Relaxed structures: PdSn4

The outermost plane of Sn on both faces of a (110) film of PdSn4 was replaced by Al, Ge or Pb. The film has 15 atoms in its cell. They relaxed, at the in-plane lattice that an earlier step gave it.

A (110) film of PdSn4, about 8 Å thick, relaxed in PBEsol (VASP):
15
Lattice="6.4097 0 0 0 6.5595 0 0 0 20.9124" pbc="T T F"
Sn 4.946 6.319 6.792
Sn 2.024 6.345 7.622
Sn 2.224 3.339 7.835
Pd 0.14 1.652 7.986
Sn 5.269 3.932 8.545
Sn 4.376 0.904 9.457
Sn 1.222 4.919 10.434
Sn 1.222 1.381 10.478
Pd 3.315 3.15 10.456
Sn 4.376 5.396 11.455
Sn 5.269 2.368 12.367
Pd 0.14 4.648 12.927
Sn 2.224 2.961 13.077
Sn 2.024 6.515 13.291
Sn 4.946 6.54 14.12

A (110) film of PdSn4, about 8 Å thick, relaxed in r2SCAN (VASP):
15
Lattice="6.4097 0 0 0 6.5595 0 0 0 20.9124" pbc="T T F"
Sn 4.947 6.346 6.772
Sn 2.052 6.415 7.559
Sn 2.141 3.473 7.848
Pd 0.15 1.687 7.955
Sn 5.234 3.933 8.493
Sn 4.421 0.917 9.472
Sn 1.251 1.352 10.436
Pd 3.323 3.15 10.456
Sn 1.251 4.948 10.477
Sn 4.421 5.383 11.441
Sn 5.234 2.367 12.419
Pd 0.15 4.613 12.958
Sn 2.141 2.827 13.064
Sn 2.052 6.444 13.354
Sn 4.947 6.513 14.141

A (110) film of PdSn4, about 8 Å thick, with Al for the outermost Sn, relaxed in PBEsol (VASP):
15
Lattice="6.4097 0 0 0 6.5595 0 0 0 20.3289" pbc="T T F"
Al 5.049 6.254 6.673
Sn 2.227 6.401 7.021
Pd 0.136 1.486 7.635
Sn 2.056 3.432 7.648
Sn 5.259 3.861 8.248
Sn 4.295 0.88 9.106
Sn 1.177 1.355 10.137
Pd 3.318 3.15 10.164
Sn 1.177 4.945 10.191
Sn 4.295 5.421 11.223
Sn 5.259 2.439 12.081
Sn 2.056 2.868 12.681
Pd 0.136 4.814 12.694
Sn 2.227 6.459 13.308
Al 5.049 0.046 13.656

A (110) film of PdSn4, about 8 Å thick, with Ge for the outermost Sn, relaxed in PBEsol (VASP):
15
Lattice="6.4097 0 0 0 6.5595 0 0 0 20.3289" pbc="T T F"
Ge 4.904 6.346 6.751
Sn 2.132 6.398 7.234
Pd 0.124 1.611 7.644
Sn 2.115 3.412 7.598
Sn 5.278 3.966 8.234
Sn 4.408 0.914 9.194
Sn 1.23 1.361 10.142
Pd 3.335 3.15 10.164
Sn 1.23 4.939 10.186
Sn 4.408 5.386 11.135
Sn 5.278 2.334 12.095
Sn 2.115 2.888 12.731
Pd 0.124 4.689 12.684
Sn 2.132 6.461 13.095
Ge 4.904 6.514 13.578

A (110) film of PdSn4, about 8 Å thick, with Pb for the outermost Sn, relaxed in PBEsol (VASP):
15
Lattice="6.4097 0 0 0 6.5595 0 0 0 20.3289" pbc="T T F"
Pb 4.945 6.305 6.389
Sn 1.98 6.333 7.38
Sn 2.268 3.319 7.527
Pd 0.151 1.682 7.719
Sn 5.267 3.934 8.276
Sn 4.371 0.9 9.147
Sn 1.221 4.908 10.127
Sn 1.221 1.393 10.202
Pd 3.312 3.15 10.164
Sn 4.371 5.4 11.182
Sn 5.267 2.366 12.053
Pd 0.151 4.618 12.61
Sn 2.268 2.981 12.802
Sn 1.98 6.526 12.949
Pb 4.945 6.555 13.94

A (110) film of PdSn4, about 8 Å thick, with Pb for the outermost Sn, relaxed in r2SCAN (VASP):
15
Lattice="6.4097 0 0 0 6.5595 0 0 0 20.3289" pbc="T T F"
Pb 4.96 6.327 6.361
Sn 2.007 6.378 7.346
Sn 2.236 3.401 7.5
Pd 0.172 1.7 7.715
Sn 5.221 3.913 8.218
Sn 4.4 0.916 9.161
Sn 1.218 4.925 10.116
Sn 1.218 1.375 10.213
Pd 3.288 3.15 10.164
Sn 4.4 5.384 11.168
Sn 5.221 2.387 12.111
Pd 0.172 4.6 12.614
Sn 2.236 2.899 12.829
Sn 2.007 6.481 12.983
Pb 4.96 6.533 13.968
